Relaxed structures from a DFT study of Hf on Ti's site in Pb2ZrTiO6 (R3m)

They can include metastable forms and reference structures, such as a clean host or a free molecule. Learned potentials proposed many of the starting structures, and made any amorphous part.

A periodic cell (HfO36Pb12Ti5Zr6, charge +1, net moment 1 μB), relaxed in HSE06:
60
Lattice="5.7339 -6.621 -4.7477 -2.867 8.2762 -4.7477 5.7339 6.621 4.7477" pbc="T T T"
O 3.083 0.11 -7.737
O 4.23 2.533 -7.673
Hf 2.845 1.651 -6.32
O 5.713 -1.687 -5.281
O 4.387 0.79 -5.298
O 2.841 3.379 -5.269
O 4.342 5.766 -5.328
O 7.183 5.845 -5.317
O 1.439 5.906 -5.241
Pb 5.716 3.4 -4.759
Zr 5.715 0.031 -3.859
Zr 2.833 4.924 -3.901
Zr 8.59 4.982 -3.895
O 7.234 9.01 -2.973
O 7.188 -0.943 -2.873
O 5.848 1.797 -2.882
O 4.364 4.068 -2.878
O 7.005 4.28 -2.852
O 3.193 6.715 -2.873
O 1.511 8.908 -2.875
O 4.191 9.186 -2.855
O 4.197 -0.846 -2.848
O 1.329 4.16 -2.843
Pb 5.947 -3.2 -2.489
Pb 8.584 1.627 -2.42
Pb 2.776 1.67 -2.397
Pb -0.034 6.56 -2.417
Pb 5.475 6.436 -2.275
Ti 8.662 -1.655 -1.485
Ti 2.938 -1.642 -1.484
Ti -0.016 3.32 -1.478
Ti 5.709 3.252 -1.502
Ti 2.821 8.32 -1.471
O 7.048 7.265 -0.662
O 2.753 0.006 -0.595
O 8.486 0.025 -0.594
O 4.317 2.406 -0.602
O 1.439 2.498 -0.584
O 10.038 2.468 -0.599
O 7.163 2.56 -0.577
O 5.555 4.945 -0.568
O 1.499 7.376 -0.568
O 4.3 7.494 -0.557
O 4.343 12.333 -0.619
O 2.82 9.912 -0.533
Pb 0.105 0.044 -0.118
Pb 5.875 -0.031 -0.021
Pb 2.805 4.978 -0.008
Pb 8.604 4.952 0.002
Pb 5.656 9.961 -0.004
Zr 2.955 1.643 0.886
Zr 8.623 1.656 0.87
Zr 5.696 6.627 0.906
O 2.855 3.398 1.869
O 8.587 3.425 1.859
O 7.189 5.7 1.857
O 4.142 5.811 1.896
O 5.795 8.38 1.867
O 4.369 10.698 1.862
Pb 5.965 3.355 2.269

A periodic cell (HfO36Pb12Ti5Zr6, charge +1, net moment 1 μB), relaxed in DD-RSH-CAM:
60
Lattice="5.7339 -6.621 -4.7477 -2.867 8.2762 -4.7477 5.7339 6.621 4.7477" pbc="T T T"
O 3.055 0.114 -7.745
O 4.236 2.519 -7.686
Hf 2.843 1.653 -6.321
O 5.724 -1.686 -5.3
O 4.391 0.784 -5.305
O 2.849 3.393 -5.281
O 4.346 5.775 -5.336
O 7.182 5.844 -5.329
O 1.441 5.897 -5.258
Pb 5.732 3.4 -4.741
Pb 3.009 8.248 -4.746
Zr 5.713 0.03 -3.858
Zr 2.839 4.915 -3.901
Zr 8.589 4.986 -3.885
O 7.244 9.034 -2.977
O 4.198 -0.86 -2.859
O 7.197 -0.932 -2.883
O 5.845 1.796 -2.886
O 1.33 4.146 -2.865
O 4.36 4.056 -2.882
O 6.994 4.288 -2.865
O 3.196 6.707 -2.871
O 1.528 8.925 -2.871
O 4.203 9.164 -2.862
Pb 5.936 -3.197 -2.468
Pb 8.563 1.629 -2.394
Pb 2.77 1.674 -2.371
Pb -0.017 6.555 -2.388
Pb 5.47 6.43 -2.246
Ti 8.665 -1.657 -1.489
Ti 2.944 -1.639 -1.483
Ti 5.7 3.248 -1.502
Ti -0.021 3.318 -1.483
Ti 2.832 8.325 -1.463
O 7.021 7.263 -0.682
O 2.778 0.002 -0.6
O 8.508 0.025 -0.604
O 4.319 2.404 -0.605
O 1.433 2.493 -0.602
O 10.04 2.483 -0.6
O 7.158 2.551 -0.594
O 5.559 4.936 -0.578
O 1.502 7.381 -0.579
O 4.288 7.478 -0.556
O 4.342 12.349 -0.623
O 2.832 9.914 -0.537
Pb 0.099 0.042 -0.096
Pb 8.595 4.948 0.017
Pb 2.794 4.98 0.004
Pb 5.662 9.973 0.015
Zr 2.961 1.643 0.891
Zr 8.627 1.662 0.874
Zr 5.687 6.628 0.918
O 7.191 5.71 1.849
O 2.848 3.397 1.865
O 8.58 3.426 1.854
O 4.144 5.792 1.889
O 5.776 8.384 1.861
O 4.371 10.711 1.86
Pb 5.952 3.359 2.296
